Relaxed structures: CdInGaO4

In CdInGaO4, one Cd atom in 4 was replaced by Cu or Ag. All runs used one cell of 28 atoms, in which the atoms and the lattice relaxed.

CdInGaO4 (Cm), relaxed in HSE06:
{"group": "Cm", "cell": {"a": 10.852, "b": 6.171, "c": 6.387, "beta": 124.86}, "sites": [["Cd", "4b", 0.2483, 0.2539, 0.4993], ["Ga", "2a", 0.0005, 0.5, 0.9904], ["Ga", "2a", 0.3632, 0.5, 0.1092], ["In", "2a", 0.0004, 0.5, 0.4987], ["In", "2a", 0.1386, 0, 0.8925], ["O", "2a", 0.2276, 0.5, 0.2108], ["O", "2a", 0.2413, 0.5, 0.7532], ["O", "2a", 0.2664, 0, 0.2771], ["O", "2a", 0.2823, 0, 0.7811], ["O", "4b", 0.0033, 0.2741, 0.7657], ["O", "4b", 0.4883, 0.2424, 0.2284]]}

CdInGaO4 (Cm), relaxed in PBEsol:
{"group": "Cm", "cell": {"a": 10.864, "b": 6.151, "c": 6.398, "beta": 124.77}, "sites": [["Cd", "4b", 0.2484, 0.2549, 0.4992], ["Ga", "2a", 0.0001, 0.5, 0.9922], ["Ga", "2a", 0.3636, 0.5, 0.1095], ["In", "2a", 0.0009, 0.5, 0.4997], ["In", "2a", 0.1388, 0, 0.893], ["O", "2a", 0.2282, 0.5, 0.2112], ["O", "2a", 0.2419, 0.5, 0.754], ["O", "2a", 0.2663, 0, 0.278], ["O", "2a", 0.2812, 0, 0.7785], ["O", "4b", 0.0022, 0.274, 0.7656], ["O", "4b", 0.4889, 0.2411, 0.2271]]}

CdInGaO4 (Cm), relaxed in r2SCAN+D4:
{"group": "Cm", "cell": {"a": 10.837, "b": 6.141, "c": 6.38, "beta": 124.75}, "sites": [["Cd", "4b", 0.2483, 0.2547, 0.4992], ["Ga", "2a", 0.0003, 0.5, 0.9912], ["Ga", "2a", 0.3637, 0.5, 0.1097], ["In", "2a", 0.0007, 0.5, 0.4992], ["In", "2a", 0.1385, 0, 0.8924], ["O", "2a", 0.2278, 0.5, 0.2098], ["O", "2a", 0.2418, 0.5, 0.7551], ["O", "2a", 0.2665, 0, 0.2771], ["O", "2a", 0.2823, 0, 0.7808], ["O", "4b", 0.0024, 0.2742, 0.7658], ["O", "4b", 0.4886, 0.2422, 0.2274]]}

CdInGaO4 (Cm), relaxed in HISS:
{"group": "Cm", "cell": {"a": 10.779, "b": 6.137, "c": 6.344, "beta": 124.89}, "sites": [["Cd", "4b", 0.2482, 0.2536, 0.4994], ["Ga", "2a", 0.0008, 0.5, 0.9898], ["Ga", "2a", 0.3632, 0.5, 0.1093], ["In", "2a", 0.0003, 0.5, 0.498], ["In", "2a", 0.1382, 0, 0.8919], ["O", "2a", 0.2273, 0.5, 0.2103], ["O", "2a", 0.2413, 0.5, 0.7533], ["O", "2a", 0.2663, 0, 0.2765], ["O", "2a", 0.2828, 0, 0.7825], ["O", "4b", 0.0036, 0.2742, 0.7656], ["O", "4b", 0.4881, 0.2431, 0.2291]]}

Cu substituting for Cd in CdInGaO4 (Cm), 1 in 4, spin-polarized, relaxed in HSE06:
28
Lattice="0.0055 -6.1077 0.0326 -5.5276 3.0585 -0.0577 -3.642 0.0574 -10.179" pbc="T T T"
Ga -3.678 -3.002 -10.155
Cu -6.343 1.541 -10.176
O -7.079 -3.194 -8.996
O -4.503 -1.65 -8.983
O -7.442 0.173 -9.044
O -4.392 -4.423 -8.95
In -3.468 -0.015 -8.276
In -5.453 -3.057 -7.658
Ga -7.391 0.061 -7.12
O -3.635 -3.003 -6.487
O -6.513 -1.523 -6.467
O -6.518 1.63 -6.382
O -3.39 0.019 -6.224
Cd -4.564 -4.512 -5.106
Cd -4.602 -1.511 -5.113
Ga -1.855 -0.004 -5.036
O -2.688 -4.691 -3.861
O -5.774 -3.005 -3.833
O -2.704 -1.343 -3.81
O -5.37 0.05 -3.801
In -1.743 -3.028 -3.081
In -3.715 0.105 -2.513
Ga -5.691 -2.99 -1.923
O -4.746 -1.427 -1.286
O -1.951 0.146 -1.265
O -4.868 1.517 -1.309
O -1.725 -3.202 -1.029
Cd -2.792 -1.524 -0.021

Cu substituting for Cd in CdInGaO4 (Cm), 1 in 4, spin-polarized, relaxed in PBEsol:
28
Lattice="0.015 -6.0925 0.0327 -5.5495 3.0596 -0.0543 -3.6469 0.0631 -10.1854" pbc="T T T"
Ga -3.673 -2.987 -10.165
Cu -6.351 1.529 -10.177
O -7.461 0.182 -9.05
O -4.41 -4.417 -8.976
O -7.09 -3.193 -9.013
O -4.522 -1.641 -8.995
In -3.472 -0.013 -8.281
In -5.46 -3.052 -7.661
Ga -7.407 0.066 -7.116
O -3.634 -2.992 -6.494
O -6.533 -1.527 -6.452
O -6.54 1.633 -6.374
O -3.41 0.027 -6.224
Cd -4.574 -4.487 -5.106
Cd -4.601 -1.509 -5.11
Ga -1.852 0.023 -5.051
O -2.689 -4.657 -3.873
O -5.782 -2.985 -3.833
O -2.711 -1.319 -3.817
O -5.379 0.057 -3.804
In -1.736 -2.997 -3.082
In -3.718 0.129 -2.508
Ga -5.697 -2.966 -1.921
O -4.749 -1.409 -1.276
O -1.948 0.147 -1.257
O -4.888 1.525 -1.293
O -1.733 -3.208 -1.021
Cd -2.802 -1.519 -0.023

Cu substituting for Cd in CdInGaO4 (Cm), 1 in 4, spin-polarized, relaxed in r2SCAN:
28
Lattice="0.0111 -6.0986 0.0339 -5.547 3.059 -0.0584 -3.6529 0.0629 -10.1803" pbc="T T T"
Ga -3.686 -2.993 -10.157
Cu -6.36 1.534 -10.176
O -4.4 -4.416 -8.96
O -7.095 -3.194 -9.001
O -4.523 -1.646 -8.988
O -7.467 0.18 -9.043
In -3.476 -0.015 -8.279
In -5.464 -3.056 -7.659
Ga -7.41 0.065 -7.118
O -3.635 -2.994 -6.493
O -6.535 -1.522 -6.459
O -6.542 1.629 -6.378
O -3.401 0.026 -6.223
Cd -4.577 -4.494 -5.105
Cd -4.609 -1.508 -5.112
Ga -1.86 0.015 -5.042
O -2.692 -4.669 -3.867
O -5.793 -2.991 -3.83
O -2.714 -1.325 -3.815
O -5.384 0.058 -3.8
In -1.743 -3.005 -3.081
In -3.724 0.123 -2.509
Ga -5.704 -2.975 -1.921
O -4.757 -1.418 -1.284
O -1.95 0.145 -1.265
O -4.897 1.524 -1.303
O -1.728 -3.209 -1.024
Cd -2.803 -1.523 -0.024

Cu substituting for Cd in CdInGaO4 (Cm), 1 in 4, spin-polarized, relaxed in r2SCAN+D4:
28
Lattice="0.0119 -6.0809 0.0329 -5.5346 3.0509 -0.0573 -3.6436 0.0616 -10.1528" pbc="T T T"
Ga -3.675 -2.985 -10.131
Cu -6.345 1.527 -10.149
O -7.079 -3.187 -8.977
O -4.514 -1.642 -8.965
O -7.451 0.177 -9.017
O -4.39 -4.405 -8.938
In -3.468 -0.017 -8.258
In -5.451 -3.05 -7.638
Ga -7.392 0.063 -7.097
O -3.625 -2.985 -6.477
O -6.521 -1.521 -6.438
O -6.527 1.622 -6.359
O -3.394 0.027 -6.207
Cd -4.567 -4.479 -5.092
Cd -4.597 -1.504 -5.097
Ga -1.854 0.02 -5.032
O -2.684 -4.652 -3.859
O -5.779 -2.982 -3.818
O -2.707 -1.319 -3.806
O -5.371 0.058 -3.789
In -1.739 -2.993 -3.073
In -3.713 0.125 -2.502
Ga -5.688 -2.965 -1.915
O -4.744 -1.413 -1.28
O -1.943 0.144 -1.261
O -4.882 1.52 -1.296
O -1.722 -3.2 -1.022
Cd -2.797 -1.519 -0.025

Cu substituting for Cd in CdInGaO4 (Cm), 1 in 4, spin-polarized, relaxed in HISS:
28
Lattice="0.0051 -6.0765 0.0365 -5.4855 3.0426 -0.0567 -3.6094 0.0637 -10.1136" pbc="T T T"
Ga -3.644 -2.978 -10.084
Cu -6.291 1.545 -10.112
O -7.384 0.181 -8.985
O -4.354 -4.389 -8.884
O -7.025 -3.167 -8.932
O -4.461 -1.634 -8.922
In -3.442 -0.005 -8.222
In -5.412 -3.028 -7.605
Ga -7.332 0.072 -7.075
O -3.604 -2.98 -6.443
O -6.452 -1.492 -6.44
O -6.465 1.632 -6.34
O -3.354 0.021 -6.184
Cd -4.519 -4.484 -5.071
Cd -4.578 -1.497 -5.082
Ga -1.842 -0.026 -4.993
O -2.662 -4.679 -3.829
O -5.73 -2.992 -3.802
O -2.686 -1.347 -3.78
O -5.332 0.057 -3.773
In -1.733 -3.022 -3.06
In -3.689 0.098 -2.494
Ga -5.644 -2.978 -1.904
O -4.712 -1.422 -1.277
O -1.935 0.146 -1.259
O -4.823 1.51 -1.3
O -1.707 -3.182 -1.023
Cd -2.77 -1.514 -0.018

Ag substituting for Cd in CdInGaO4 (Cm), 1 in 4, spin-polarized, relaxed in HSE06:
28
Lattice="-0.0001 -6.1196 0.0097 -5.5785 3.0594 -0.0355 -3.6565 0.0157 -10.2554" pbc="T T T"
Ag -6.421 1.485 -10.265
Ga -3.694 -3.038 -10.23
O -4.379 -4.413 -8.982
O -7.166 -3.129 -8.976
O -4.536 -1.66 -9.049
O -7.57 0.061 -9.039
In -3.513 -0.024 -8.3
In -5.487 -3.077 -7.703
Ga -7.471 0.017 -7.117
O -3.671 -3.028 -6.518
O -6.574 -1.569 -6.462
O -6.569 1.591 -6.426
O -3.418 0.008 -6.25
Cd -4.615 -4.548 -5.151
Cd -4.624 -1.539 -5.15
Ga -1.861 0.006 -5.081
O -2.715 -4.711 -3.898
O -5.816 -3.037 -3.893
O -2.715 -1.363 -3.877
O -5.409 0.013 -3.834
In -1.74 -3.041 -3.15
In -3.748 0.053 -2.553
Ga -5.714 -3.038 -1.982
O -1.925 0.029 -1.387
O -4.779 -1.473 -1.302
O -4.921 1.467 -1.346
O -1.674 -3.139 -1.088
Cd -2.817 -1.518 -0.023

Ag substituting for Cd in CdInGaO4 (Cm), 1 in 4, spin-polarized, relaxed in PBEsol:
28
Lattice="0.0076 -6.1021 0.0159 -5.5998 3.0577 -0.0322 -3.6562 0.0307 -10.2665" pbc="T T T"
Ag -6.429 1.478 -10.275
Ga -3.685 -3.017 -10.243
O -4.552 -1.646 -9.065
O -4.391 -4.397 -9.003
O -7.178 -3.115 -8.989
O -7.593 0.069 -9.04
In -3.515 -0.018 -8.306
In -5.493 -3.062 -7.704
Ga -7.486 0.029 -7.112
O -3.67 -3.008 -6.522
O -6.589 -1.56 -6.451
O -6.588 1.604 -6.418
O -3.434 0.021 -6.251
Cd -4.618 -4.514 -5.148
Cd -4.629 -1.527 -5.15
Ga -1.857 0.024 -5.095
O -2.714 -4.679 -3.906
O -5.82 -3.012 -3.887
O -2.723 -1.34 -3.887
O -5.416 0.029 -3.838
In -1.731 -3.009 -3.151
In -3.749 0.076 -2.549
Ga -5.714 -3.011 -1.975
O -1.915 0.021 -1.387
O -4.783 -1.448 -1.285
O -4.933 1.477 -1.328
O -1.68 -3.136 -1.081
Cd -2.826 -1.512 -0.021

Ag substituting for Cd in CdInGaO4 (Cm), 1 in 4, spin-polarized, relaxed in r2SCAN:
28
Lattice="0.004 -6.1088 0.0127 -5.5971 3.0578 -0.0304 -3.6554 0.0232 -10.2625" pbc="T T T"
Ag -6.429 1.476 -10.271
Ga -3.69 -3.026 -10.235
O -4.547 -1.654 -9.058
O -4.389 -4.402 -8.997
O -7.181 -3.112 -8.973
O -7.6 0.059 -9.03
In -3.517 -0.02 -8.304
In -5.495 -3.07 -7.703
Ga -7.487 0.022 -7.11
O -3.669 -3.017 -6.525
O -6.59 -1.563 -6.451
O -6.587 1.592 -6.421
O -3.422 0.016 -6.25
Cd -4.631 -1.532 -5.15
Cd -4.621 -4.527 -5.149
Ga -1.86 0.018 -5.087
O -2.714 -4.692 -3.904
O -5.827 -3.023 -3.886
O -2.72 -1.349 -3.887
O -5.416 0.022 -3.83
In -1.734 -3.02 -3.152
In -3.748 0.065 -2.548
Ga -5.716 -3.024 -1.976
O -1.911 0.014 -1.4
O -4.787 -1.463 -1.293
O -4.93 1.473 -1.331
O -1.667 -3.132 -1.087
Cd -2.826 -1.513 -0.022

Ag substituting for Cd in CdInGaO4 (Cm), 1 in 4, spin-polarized, relaxed in r2SCAN+D4:
28
Lattice="0.0035 -6.0892 0.0137 -5.5848 3.0475 -0.0307 -3.6472 0.0246 -10.2353" pbc="T T T"
Ga -3.68 -3.015 -10.208
Ag -6.414 1.47 -10.245
O -4.381 -4.389 -8.974
O -4.54 -1.647 -9.035
O -7.586 0.059 -9.004
O -7.167 -3.104 -8.949
In -3.511 -0.021 -8.283
In -5.484 -3.06 -7.682
Ga -7.47 0.021 -7.091
O -3.661 -3.006 -6.508
O -6.576 -1.558 -6.432
O -6.573 1.587 -6.401
O -3.415 0.018 -6.235
Cd -4.611 -4.511 -5.134
Cd -4.622 -1.526 -5.137
Ga -1.855 0.02 -5.075
O -2.709 -4.674 -3.894
O -5.815 -3.012 -3.873
O -2.716 -1.343 -3.878
O -5.404 0.024 -3.819
In -1.73 -3.008 -3.143
In -3.738 0.067 -2.541
Ga -5.701 -3.013 -1.969
O -1.905 0.013 -1.396
O -4.775 -1.458 -1.288
O -4.918 1.47 -1.325
O -1.662 -3.124 -1.084
Cd -2.821 -1.51 -0.022

Ag substituting for Cd in CdInGaO4 (Cm), 1 in 4, spin-polarized, relaxed in HISS:
28
Lattice="-0.0017 -6.0881 0.0058 -5.5349 3.0422 -0.0331 -3.6281 0.0083 -10.1856" pbc="T T T"
Ga -3.666 -3.023 -10.16
Ag -6.37 1.474 -10.193
O -4.499 -1.654 -8.986
O -7.506 0.06 -8.982
O -4.342 -4.39 -8.918
O -7.112 -3.123 -8.915
In -3.487 -0.026 -8.245
In -5.447 -3.061 -7.65
Ga -7.412 0.014 -7.072
O -3.642 -3.015 -6.477
O -6.522 -1.56 -6.426
O -6.517 1.577 -6.385
O -3.386 0.003 -6.209
Cd -4.579 -4.53 -5.12
Cd -4.592 -1.534 -5.117
Ga -1.848 -0.003 -5.043
O -2.695 -4.695 -3.871
O -5.774 -3.028 -3.866
O -2.693 -1.363 -3.848
O -5.371 0.009 -3.806
In -1.732 -3.034 -3.13
In -3.721 0.042 -2.536
Ga -5.673 -3.028 -1.968
O -1.913 0.031 -1.373
O -4.745 -1.475 -1.299
O -4.88 1.454 -1.338
O -1.662 -3.127 -1.083
Cd -2.799 -1.514 -0.026
